Tetragonal Sr3Ti2O6 from first principles

The starting structure is a calculated one from the Alexandria database (agm003347373).

Method
We optimised the atoms and lattice with plane-wave r2SCAN in our DFT code, keeping the symmetry. For comparison we relaxed it with PBEsol (our DFT code), the hybrid HSE12s+SOC (our DFT code) and the machine-learned potential SevenNet-0.

Computing times, on virtual CPUs of a shared AMD EPYC server
Method | k-points | One run
r2SCAN (our DFT code) | 8×8×8 | 67 s on 1 CPU
r2SCAN (VASP) | 8×8×8 | not given
PBEsol (our DFT code) | 8×8×8 | 46 s on 1 CPU
TM (VASP) | 8×8×8 | not given
r2SCAN (our DFT code, second run) | 8×8×8 | 50 s on 1 CPU
HSE12s+SOC (our DFT code) | 8×8×8 | 11 min on 16 CPUs
HSE06 (our DFT code) | 8×8×8 | 2.7 min on 12 CPUs
SevenNet-0 | n/a | under 1 s on 1 CPU
PBEsol+DMFT (w2dynamics) | 10×10×10 | not given
One run is the wall time to compute the 11-atom cell from scratch, at fixed geometry with those k-points, plus any analysis of its bands, orbitals and charges, which differs between methods. DMFT's k-points and times are for primitive cells, which can have fewer atoms, and one run covers its bands and all the iterations of its loop.

HSE12s+SOC tends to make a metal's bands too wide and its moments too large, so a GGA is often nearer to measurement. HSE12s is a refit of the screened hybrid HSE06, with more exact exchange of half the range. The density of states is a broadened average over interpolated bands, and can be 20% or more from the value at the Fermi level itself.

Structure
The crystal is tetragonal (I4/mmm). Its primitive cell in extended XYZ format, in Å:
11
Lattice="0 -3.908 0 -3.908 0 0 1.954 -1.954 -10.0392" pbc="T T T"
O -1.954 -1.954 -3.905
O 0 -3.908 -6.134
O -1.954 -3.908 -8.241
O 0 -1.954 -1.798
O 0 -1.954 -8.241
O -1.954 -3.908 -1.798
Ti -1.954 -1.954 -1.952
Ti 0 -3.908 -8.087
Sr 0 0 0
Sr -1.954 -1.954 -6.377
Sr 0 -3.908 -3.662

Properties
Formation energy (eV/atom): r2SCAN gives −3.158, PBEsol gives −2.990, SevenNet-0 gives −2.924
Bulk modulus (GPa): PBEsol gives 126, SevenNet-0 gives 109
Density of states within 0.4 eV of E_F (states/eV per atom): r2SCAN gives 0.33, PBEsol gives 0.37, HSE12s+SOC gives 0.14
Shear modulus (GPa): PBEsol gives 68, SevenNet-0 gives 54

Stability
At 0 K, the hybrid HSE06 in our DFT code finds it unstable, with imaginary vibration at the zone centre (down to 227i cm⁻¹).